Relaxed structures: ZrSnS2Se2

Sheets with different numbers of (100) layers were taken from layered ZrSnS2Se2, stacked as in the bulk. Indices refer to the conventional cell of the ordered crystal (P2/m). Each sheet stands free in vacuum, and its atoms and in-plane lattice relaxed.

ZrSnS2Se2 (P2/m), relaxed in PBE+D3(BJ) (GPAW):
{"group": "P2/m", "cell": {"a": 5.896, "b": 3.697, "c": 6.481, "beta": 91.85}, "sites": [["S", "2m", 0.2444, 0, 0.6755], ["Se", "2n", 0.279, 0.5, 0.169], ["Sn", "1f", 0, 0.5, 0.5], ["Zr", "1a", 0, 0, 0]]}

A sheet of ZrSnS2Se2 (P2/m), 1 layer, relaxed in PBE+D3(BJ) (GPAW):
6
Lattice="3.6525 0 0 0 6.5404 0 0 0 16.2943" pbc="T T F"
Se 1.826 1.062 6.486
S 0 4.394 6.704
Zr 0 0 8.147
Sn 1.826 3.27 8.147
S 0 2.147 9.591
Se 1.826 5.478 9.808

A sheet of ZrSnS2Se2 (P2/m), 2 layers, relaxed in PBE+D3(BJ) (GPAW):
12
Lattice="3.663 0 0 0 6.5163 0 0 0 22.2013" pbc="T T F"
Se 1.832 1.042 6.459
S 0 4.417 6.654
Sn 1.832 3.26 8.047
Zr 0 0.027 8.173
S 0 2.197 9.54
Se 1.832 5.452 9.773
Se 1.832 1.255 12.428
S 0 4.51 12.661
Zr 0 0.164 14.028
Sn 1.832 3.447 14.154
S 0 2.29 15.547
Se 1.832 5.665 15.742
